Relaxed structures: MnCo2Ge

The amount of Ta in MnCo2Ge was varied, by putting it in place of one Ge atom in cells of 32 and 16 atoms. In each cell the atoms and the lattice relaxed.

MnCo2Ge (Fm-3m), spin-polarized, relaxed in HSE12 (doubtful):
{"group": "Fm-3m", "cell": {"a": 6.019}, "sites": [["Co", "8c", 0.25, 0.25, 0.25], ["Ge", "4b", 0, 0, 0.5], ["Mn", "4a", 0, 0, 0]]}

Ta substituting for Ge in MnCo2Ge (Fm-3m), 12.5% Ta, spin-polarized, relaxed in PBEsol:
{"group": "Fm-3m", "cell": {"a": 11.374}, "sites": [["Co", "32f", 0.1249, 0.1249, 0.1249], ["Co", "32f", 0.1261, 0.1261, 0.3739], ["Ge", "4a", 0, 0, 0], ["Ge", "24d", 0, 0.25, 0.25], ["Mn", "8c", 0.25, 0.25, 0.25], ["Mn", "24e", 0, 0, 0.2483], ["Ta", "4b", 0, 0, 0.5]]}

Ta substituting for Ge in MnCo2Ge (Fm-3m), 12.5% Ta, spin-polarized, relaxed in r2SCAN:
{"group": "Fm-3m", "cell": {"a": 11.446}, "sites": [["Co", "32f", 0.125, 0.125, 0.125], ["Co", "32f", 0.1258, 0.1258, 0.3742], ["Ge", "4a", 0, 0, 0], ["Ge", "24d", 0, 0.25, 0.25], ["Mn", "8c", 0.25, 0.25, 0.25], ["Mn", "24e", 0, 0, 0.2478], ["Ta", "4b", 0, 0, 0.5]]}

Ta substituting for Ge in MnCo2Ge (Fm-3m), 25% Ta, spin-polarized, relaxed in PBEsol:
{"group": "Pm-3m", "cell": {"a": 5.721}, "sites": [["Co", "8g", 0.2481, 0.2481, 0.2481], ["Ge", "3d", 0, 0, 0.5], ["Mn", "1a", 0, 0, 0], ["Mn", "3c", 0, 0.5, 0.5], ["Ta", "1b", 0.5, 0.5, 0.5]]}

Ta substituting for Ge in MnCo2Ge (Fm-3m), 25% Ta, spin-polarized, relaxed in r2SCAN:
{"group": "Pm-3m", "cell": {"a": 5.763}, "sites": [["Co", "8g", 0.2487, 0.2487, 0.2487], ["Ge", "3d", 0, 0, 0.5], ["Mn", "1a", 0, 0, 0], ["Mn", "3c", 0, 0.5, 0.5], ["Ta", "1b", 0.5, 0.5, 0.5]]}

Ta substituting for Ge in MnCo2Ge (Fm-3m), 25% Ta, spin-polarized, relaxed in HSE06:
{"group": "Pm-3m", "cell": {"a": 5.812}, "sites": [["Co", "8g", 0.2493, 0.2493, 0.2493], ["Ge", "3d", 0, 0, 0.5], ["Mn", "1a", 0, 0, 0], ["Mn", "3c", 0, 0.5, 0.5], ["Ta", "1b", 0.5, 0.5, 0.5]]}

Ta substituting for Ge in MnCo2Ge (Fm-3m), 25% Ta, spin-polarized, relaxed in HSE12 (doubtful):
{"group": "Pm-3m", "cell": {"a": 5.996}, "sites": [["Co", "8g", 0.2496, 0.2496, 0.2496], ["Ge", "3d", 0, 0, 0.5], ["Mn", "1a", 0, 0, 0], ["Mn", "3c", 0, 0.5, 0.5], ["Ta", "1b", 0.5, 0.5, 0.5]]}
